Relaxed structures: CdZn2Se2Te

One point defect at a time was put into CdZn2Se2Te: Zn vacancy (next to 1 Se and 3 Te); Cd vacancy. The perfect cell has 24 atoms. Its lattice was held, and the atoms relaxed.

CdZn2Se2Te (P3m1), relaxed in r2SCAN:
{"group": "P3m1", "cell": {"a": 4.22, "c": 10.364}, "sites": [["Cd", "1c", "2/3", "1/3", 0.6762], ["Se", "1a", 0, 0, 0.7719], ["Se", "1b", "1/3", "2/3", 0.0766], ["Te", "1c", "2/3", "1/3", 0.4046], ["Zn", "1a", 0, 0, 0.0079], ["Zn", "1b", "1/3", "2/3", 0.3128]]}

A neutral Zn vacancy (next to 1 Se and 3 Te) in CdZn2Se2Te (P3m1), 24-atom cell, relaxed in r2SCAN:
{"group": "P3m1", "cell": {"a": 8.439, "c": 10.364}, "sites": [["Cd", "1b", "1/3", "2/3", 0.3195], ["Cd", "3d", 0.3346, 0.1673, 0.3264], ["Se", "1a", 0, 0, 0.9105], ["Se", "1c", "2/3", "1/3", 0.2279], ["Se", "3d", 0.0008, 0.5004, 0.9245], ["Se", "3d", 0.1658, 0.3316, 0.2282], ["Te", "1b", "1/3", "2/3", 0.5946], ["Te", "3d", 0.3201, 0.1601, 0.5977], ["Zn", "1c", "2/3", "1/3", 0.99], ["Zn", "3d", 0.1591, 0.3183, 0.9904], ["Zn", "3d", 0.5019, 0.0037, 0.6896]]}

A neutral Zn vacancy (next to 1 Se and 3 Te) in CdZn2Se2Te (P3m1), 24-atom cell, relaxed in PBEsol:
{"group": "P3m1", "cell": {"a": 8.378, "c": 10.284}, "sites": [["Cd", "1b", "1/3", "2/3", 0.3187], ["Cd", "3d", 0.3337, 0.1669, 0.3289], ["Se", "1a", 0, 0, 0.9053], ["Se", "1c", "2/3", "1/3", 0.2307], ["Se", "3d", 0.0007, 0.5004, 0.9241], ["Se", "3d", 0.1654, 0.3307, 0.2281], ["Te", "1b", "1/3", "2/3", 0.5934], ["Te", "3d", 0.3103, 0.1552, 0.5997], ["Zn", "1c", "2/3", "1/3", 0.9913], ["Zn", "3d", 0.1589, 0.3178, 0.9894], ["Zn", "3d", 0.503, 0.0059, 0.6878]]}

A neutral Cd vacancy in CdZn2Se2Te (P3m1), 24-atom cell, relaxed in r2SCAN:
{"group": "P3m1", "cell": {"a": 8.439, "c": 10.364}, "sites": [["Cd", "3d", 0.507, 0.014, 0.3092], ["Se", "1b", "1/3", "2/3", 0.23], ["Se", "1c", "2/3", "1/3", 0.9277], ["Se", "3d", 0.1663, 0.3326, 0.9238], ["Se", "3d", 0.3054, 0.1527, 0.2358], ["Te", "1a", 0, 0, 0.5726], ["Te", "3d", 0.0009, 0.5005, 0.5911], ["Zn", "1b", "1/3", "2/3", 0.9937], ["Zn", "1c", "2/3", "1/3", 0.6923], ["Zn", "3d", 0.1599, 0.3197, 0.6896], ["Zn", "3d", 0.3328, 0.1664, 0.0038]]}

A neutral Cd vacancy in CdZn2Se2Te (P3m1), 24-atom cell, relaxed in PBEsol:
{"group": "P3m1", "cell": {"a": 8.378, "c": 10.284}, "sites": [["Cd", "3d", 0.5078, 0.0155, 0.3089], ["Se", "1b", "1/3", "2/3", 0.2308], ["Se", "1c", "2/3", "1/3", 0.9289], ["Se", "3d", 0.1661, 0.3323, 0.9237], ["Se", "3d", 0.3009, 0.1504, 0.2379], ["Te", "1a", 0, 0, 0.5683], ["Te", "3d", 0.001, 0.5005, 0.59], ["Zn", "1b", "1/3", "2/3", 0.9936], ["Zn", "1c", "2/3", "1/3", 0.6925], ["Zn", "3d", 0.1592, 0.3185, 0.6887], ["Zn", "3d", 0.3327, 0.1664, 0.0048]]}
